Computed properties of Au4ZnGe (Fddd)

The starting structure is a calculated one from the Alexandria database (agm003753311).

How was it computed?
Our DFT code relaxed the cell in PBEsol, with our DFT code's soft PAW datasets, plane waves to 420 eV, Gaussian smearing of 0.1 eV. That geometry also served for the hybrid HSE06 (our DFT code) and the hybrid HSEsol (our DFT code). A copy was also relaxed with the machine-learned potential PET-OMat-S.

Computing times, on virtual CPUs of a shared AMD EPYC server
Method | k-points | One run
PBEsol (our DFT code) | 7×7×7 | 1.8 min on 1 CPU
r2SCAN (GPAW) | 7×7×7 | not given
HSE06 (our DFT code) | 7×7×7 | 4.1 min on 16 CPUs
HSEsol (our DFT code) | 7×7×7 | 4.1 min on 16 CPUs
PET-OMat-S | n/a | under 1 s on 1 CPU
One run is the wall time to compute the 12-atom cell from scratch, at fixed geometry with those k-points, plus any analysis of its bands, orbitals and charges, which differs between methods.

HSE06 tends to make a metal's bands too wide and its moments too large, so a GGA is often nearer to measurement. HSEsol tends to make a metal's bands too wide and its moments too large, so a GGA is often nearer to measurement. HSEsol is HSE06's screened hybrid on PBEsol in place of PBE. The density of states is a broadened average over interpolated bands, and can be 20% or more from the value at the Fermi level itself.

Where are the atoms?
The crystal is orthorhombic, Fddd (No. 70, origin choice 1), with a = 6.265 Å, b = 9.049 Å, c = 14.694 Å. Its sites are Zn 8b (0, 0, 1/2); Ge 8a (0, 0, 0); Au 32h (0.004, 0.249, 0.5968).

What does the calculation predict?
Formation energy (eV/atom): PBEsol gives −0.015, PET-OMat-S gives −0.038
Volume per atom (Å³): PBEsol gives 17.35, PET-OMat-S gives 18.97
Bulk modulus (GPa): PBEsol gives 93, PET-OMat-S gives 79
Density of states within 0.4 eV of E_F (states/eV per atom): PBEsol gives 0.37, HSE06 gives 0.31, HSEsol gives 0.31
Shear modulus (GPa): PBEsol gives 16, PET-OMat-S gives 18
Debye temperature from elasticity (K): PBEsol gives 135, PET-OMat-S gives 146
Highest phonon at Γ (cm⁻¹): PBEsol gives 187, PET-OMat-S gives 201

It has no band gap in PBEsol. It has none in HSE06 or HSEsol either. r2SCAN in our DFT code has no result, as it relaxes the parent to another structure.

What is known of its stability?
At 0 K, PBEsol finds no imaginary vibration at the zone centre, though PET-OMat-S finds a vibration that is very soft or unstable.